Relaxed structures: Zr12Si4O31F

A second F atom was put on O sites at different distances from the first, in F-doped Zr3SiO8. All runs used one cell of 48 atoms, in which the atoms and the lattice relaxed.

Zr6Si2O15F (Cm), far pair, relaxed in HSE06 (doubtful: the cells may differ in a second way, such as a distortion that only some of them made, so their differences needn't come from the stated change):
{"group": "Cm", "cell": {"a": 21.573, "b": 6.955, "c": 7.144, "beta": 104.41}, "sites": [["F", "2a", 0.0457, 0, 0.772], ["F", "2a", 0.4233, 0, 0.633], ["O", "2a", 0.0396, 0, 0.3271], ["O", "2a", 0.0422, 0.5, 0.8453], ["O", "2a", 0.0447, 0.5, 0.2526], ["O", "2a", 0.1666, 0, 0.4826], ["O", "2a", 0.1696, 0, 0.8595], ["O", "2a", 0.1698, 0.5, 0.9836], ["O", "2a", 0.1714, 0.5, 0.3663], ["O", "2a", 0.2919, 0, 0.482], ["O", "2a", 0.2927, 0, 0.0801], ["O", "2a", 0.2931, 0.5, 0.5842], ["O", "2a", 0.2955, 0.5, 0.9801], ["O", "2a", 0.4153, 0, 0.25], ["O", "2a", 0.4175, 0.5, 0.797], ["O", "2a", 0.4245, 0.5, 0.1802], ["O", "4b", 0.0823, 0.3095, 0.578], ["O", "4b", 0.0823, 0.1946, 0.076], ["O", "4b", 0.2084, 0.1992, 0.2158], ["O", "4b", 0.2097, 0.2998, 0.7195], ["O", "4b", 0.3275, 0.3087, 0.3038], ["O", "4b", 0.3299, 0.1888, 0.8157], ["O", "4b", 0.4612, 0.1998, 0.9985], ["O", "4b", 0.4617, 0.2934, 0.4943], ["Si", "2a", 0.0034, 0.5, 0.0202], ["Si", "2a", 0.2519, 0.5, 0.753], ["Si", "2a", 0.252, 0, 0.2521], ["Si", "2a", 0.474, 0.5, 0.4053], ["Zr", "2a", 0.001, 0, 0.0083], ["Zr", "2a", 0.0028, 0.5, 0.5013], ["Zr", "2a", 0.2501, 0.5, 0.2364], ["Zr", "2a", 0.2507, 0, 0.7341], ["Zr", "4b", 0.125, 0.2456, 0.3566], ["Zr", "4b", 0.1257, 0.2565, 0.8582], ["Zr", "4b", 0.37, 0.235, 0.0934], ["Zr", "4b", 0.3717, 0.2888, 0.5969]]}

Zr3SiO8 (Cm), relaxed in r2SCAN:
{"group": "Cm", "cell": {"a": 7.023, "b": 7.023, "c": 6.296, "beta": 123.87}, "sites": [["O", "2a", 0.0282, 0, 0.6775], ["O", "2a", 0.1495, 0.5, 0.6773], ["O", "2a", 0.2848, 0.5, 0.1678], ["O", "2a", 0.3829, 0, 0.1677], ["O", "4b", 0.1612, 0.1893, 0.3226], ["O", "4b", 0.4163, 0.201, 0.8322], ["Si", "2a", 0, 0.5, 0], ["Zr", "2a", 0, 0, 0], ["Zr", "4b", 0.4998, 0.2499, 0.5]]}

Zr3SiO8 (Cm), relaxed in PBEsol:
{"group": "Cm", "cell": {"a": 7.001, "b": 7.002, "c": 6.263, "beta": 123.93}, "sites": [["O", "2a", 0.0302, 0, 0.6792], ["O", "2a", 0.1493, 0.5, 0.679], ["O", "2a", 0.2874, 0.5, 0.1701], ["O", "2a", 0.3825, 0, 0.1701], ["O", "4b", 0.1603, 0.1904, 0.3209], ["O", "4b", 0.4152, 0.2024, 0.8299], ["Si", "2a", 0.0001, 0.5, 0], ["Zr", "2a", 0.5, 0.5, 0], ["Zr", "4b", 0.4997, 0.2499, 0.5]]}

Zr3SiO8 (Cm), relaxed in r2SCAN+D3(BJ)-ATM:
{"group": "Cm", "cell": {"a": 7.012, "b": 7.013, "c": 6.283, "beta": 123.89}, "sites": [["O", "2a", 0.0287, 0, 0.6779], ["O", "2a", 0.1495, 0.5, 0.6778], ["O", "2a", 0.2851, 0.5, 0.1683], ["O", "2a", 0.3831, 0, 0.1683], ["O", "4b", 0.161, 0.1895, 0.3221], ["O", "4b", 0.416, 0.201, 0.8317], ["Si", "2a", 0, 0.5, 0], ["Zr", "2a", 0, 0, 0], ["Zr", "4b", 0.4998, 0.2499, 0.5]]}

Zr3SiO8 (Cm), relaxed in HSE06:
{"group": "Cm", "cell": {"a": 7.003, "b": 7.003, "c": 6.271, "beta": 123.84}, "sites": [["O", "2a", 0.0289, 0, 0.6778], ["O", "2a", 0.1494, 0.5, 0.6774], ["O", "2a", 0.2854, 0.5, 0.1682], ["O", "2a", 0.3826, 0, 0.1681], ["O", "4b", 0.161, 0.1896, 0.3224], ["O", "4b", 0.4164, 0.2014, 0.8319], ["Si", "2a", 0.0001, 0.5, 0], ["Zr", "2a", 0.5, 0.5, 0], ["Zr", "4b", 0.4995, 0.2498, 0.5]]}
